Cs3Rb3CoO4 (P63mc)

The starting structure is that of Rb6CdO4 (P63mc), with Cd replaced by Co, and the Rb on one of its sites replaced by Cs.

VASP relaxed the atoms and the lattice in PBE+U, with PBE PAW potentials (O, Co, Rb_sv, Cs_sv), a 520 eV cutoff, Gaussian smearing of 0.05 eV, U = 3.32 eV on Co d and 3×3×3 k-points along the computed cell's own vectors. r2SCAN was run once at that geometry, with no U, from the same starting spins. The spins are collinear and spin–orbit coupling is left out, so no moment has an orbital part. An atom's moment is the part within a sphere round it, so the atoms' moments needn't add up to the cell's. In a test, such moments on V to Ni lay typically 0.2 to 0.4 μB from measured ordered moments. In a test, a search of spin orders like the one below ended with antiparallel spins for three in four known antiferromagnets, and with parallel ones for seven in eight ferromagnets.

Computing times, on virtual CPUs of a shared Intel Xeon server
Method | k-points | Work | Runs | Total CPU time
PBE+U (VASP) | 3×3×3 | 1 cell of 22 atoms, relaxed | 5 | 83 min
r2SCAN (VASP) | 3×3×3 | 1 cell of 22 atoms, fixed geometry | 1 | 53 min
A total includes any relaxation, mostly from another method's geometry, and further runs for band edges, spin states, other properties or references, whose cells and meshes can differ.

A machine-learned potential finds that the relaxed structure, once disturbed, distorts and gains about 68 meV per atom or more. The PBE+U formation energy is against the pure elements, each relaxed by the same method but with no U on Co. It includes the fitted corrections of Wang et al. (2021) that the Materials Project uses: −0.687 eV for each O and −1.638 eV for each Co. In a test on known compounds, such values lay typically 0.05 eV per atom from measured enthalpies, and over 0.18 in one case of ten. It doesn't show whether the crystal is stable against other compounds.

The crystal is hexagonal (P63mc). Its 22-atom cell in JSON:
{"lattice_angstrom": [[9.4405, 0.0, 0.0], [-4.7202, 8.1757, 0.0], [0.0, 0.0, 7.1927]], "species": ["O", "O", "O", "O", "O", "O", "O", "O", "Co", "Co", "Rb", "Rb", "Rb", "Rb", "Rb", "Rb", "Cs", "Cs", "Cs", "Cs", "Cs", "Cs"], "fractional": [[0.6667, 0.3333, 0.7906], [0.3333, 0.6667, 0.2906], [0.21, 0.42, 0.9197], [0.58, 0.79, 0.9197], [0.79, 0.58, 0.4197], [0.21, 0.79, 0.9197], [0.42, 0.21, 0.4197], [0.79, 0.21, 0.4197], [0.6667, 0.3333, 0.5125], [0.3333, 0.6667, 0.0125], [0.8516, 0.7032, 0.7708], [0.2968, 0.1484, 0.7708], [0.1484, 0.2968, 0.2708], [0.8516, 0.1484, 0.7708], [0.7032, 0.8516, 0.2708], [0.1484, 0.8516, 0.2708], [0.4612, 0.9224, 0.6164], [0.0776, 0.5388, 0.6164], [0.5388, 0.0776, 0.1164], [0.4612, 0.5388, 0.6164], [0.9224, 0.4612, 0.1164], [0.5388, 0.4612, 0.1164]]}

Spin moments in μB, in the same order of atoms:
PBE+U: 0.06 −0.06 −0.03 −0.03 0.03 −0.03 0.03 0.03 2.62 −2.62 0.00 0.00 0.00 0.00 0.00 0.00 0.00 0.00 0.00 0.00 0.00 0.00
r2SCAN: 0.10 −0.10 −0.06 −0.06 0.06 −0.06 0.06 0.06 2.57 −2.57 0.00 0.00 0.00 0.00 0.00 0.00 0.00 0.00 0.00 0.00 0.00 0.00

Property | Method and value
Net spin moment of the 22-atom cell | PBE+U gives 0.00 μB, r2SCAN gives 0.00 μB
Formation energy | PBE+U gives −1.163 eV/atom
Volume | PBE+U gives 25.23 Å³ per atom

In PBE+U the state given has antiparallel spins that cancel, and a gap at the computed k-points. Its spins started with sizes of 4 μB on Co. The crystal was first relaxed from a start with parallel spins, and one other pattern of signs was then tried at that geometry. That lay 2 meV per atom of Co below the first state, so it was relaxed in its turn and is the one given. The first had parallel spins, with a net moment of 6.00 μB for this cell. So small a difference leaves the true order open. The relaxation kept the symmetry of the atoms and their starting spins. Any distortions of under 0.02 Å were then averaged out.